Relaxed structures: ReSTe

One point defect at a time was put into ReSTe: S vacancy; Te-on-Re antisite. The perfect cell has 24 atoms. Its lattice was held, and the atoms relaxed.

A neutral Te-on-Re antisite in ReSTe (I-4m2), 24-atom cell, relaxed in PBEsol (VASP):
24
Lattice="5.0155 -5.0155 0 5.0155 5.0155 0 0 0 10.031" pbc="T T T"
Re 5.958 -4.014 0.948
Re 9.029 -0.942 0.948
Te 3.721 1.294 0.86
S 3.668 -3.668 1.276
S 1.278 -1.278 1.331
Te 6.274 -1.259 1.341
Te 3.668 1.348 3.633
Te 5.936 -3.734 3.725
Te 8.749 -0.921 3.725
S 3.781 -1.202 3.857
S 6.218 1.235 3.857
Re 6.098 -1.082 4.141
Re 4.158 -1.129 6.14
Re 6.144 0.857 6.14
S 3.849 1.167 6.234
Te 3.802 -3.802 6.333
Te 1.365 -1.365 6.327
S 6.457 -1.441 6.425
S 1.317 1.285 8.685
S 3.73 3.699 8.685
Te 3.759 -1.311 8.818
Te 6.326 1.256 8.818
Re 4.061 -4.061 9.055
Re 0.994 -0.994 9.064
